Computed properties of Zr2TaSi2 (P4/mbm)

This crystal was derived from Zr2WSi2 (P4/mbm) by replacing W by Ta.

Method
Our DFT code relaxed the cell in r2SCAN, with our DFT code's soft PAW datasets, plane waves to 500 eV, Gaussian smearing of 0.1 eV. That geometry also served for the hybrid HSE06 (our DFT code). A copy was also relaxed with PBEsol (our DFT code).

Computing times, on virtual CPUs of a shared AMD EPYC server
Method | k-points | One run
r2SCAN (our DFT code) | 5×5×9 | 41 s on 1 CPU
PBEsol (our DFT code) | 5×5×9 | 18 s on 1 CPU
r2SCAN+SOC (VASP) | 5×5×9 | not given
mBEEF (VASP) | 5×5×9 | not given
HSE06 (our DFT code) | 5×5×9 | 75 s on 6 CPUs
HSE12 (our DFT code) | 5×5×9 | 81 s on 6 CPUs
One run is the wall time to compute the 10-atom cell from scratch, at fixed geometry with those k-points, plus any analysis of its bands, orbitals and charges, which differs between methods.

The resistivity is only the part that phonons cause in a perfect, ordered crystal, by the Boltzmann equation with harmonic phonons and no thermal expansion. In tests, half of 74 compounds measured 1.1 to 2 times r2SCAN's value, or 1.2 to 2.1 times PBEsol's, in part from their defects. A quarter measured more, carbides often several times as much, and a few about a third less than was computed. Spin-orbit coupling is left out, and can matter with Ta: in tests with Ta, W, Re, Ir and Pt, leaving it out put the resistivity 4 to 36% low. The mean over directions is the inverse of the mean conductivity, and is near a polycrystal's value. HSE06 tends to make a metal's bands too wide and its moments too large, so a GGA is often nearer to measurement. The density of states is a broadened average over interpolated bands, and can be 20% or more from the value at the Fermi level itself.

Properties
Formation energy (eV/atom): r2SCAN gives −0.887, PBEsol gives −0.906
Volume per atom (Å³): r2SCAN gives 17.62, PBEsol gives 17.22
Resistivity from phonons at 300 K (mean over directions), in μΩ cm: r2SCAN gives 15.2, PBEsol gives 13.9
Bulk modulus (GPa): PBEsol gives 168
Density of states at E_F (states/eV per atom): r2SCAN gives 0.38, HSE06 gives 0.30, PBEsol gives 0.41

It has no band gap in r2SCAN, and the states at the Fermi level are mainly Zr d and Ta d. It has none in HSE06 or HSE12 either.

Stability
At 0 K, r2SCAN finds no imaginary vibration in a supercell of 160 atoms.

Structure
The crystal is tetragonal, P4/mbm (No. 127), with a = 6.858 Å, c = 3.746 Å. Its sites are Si 4h (0.125, 0.375, 1/2); Zr 4g (0.325, 0.175, 0); Ta 2b (0, 0, 1/2).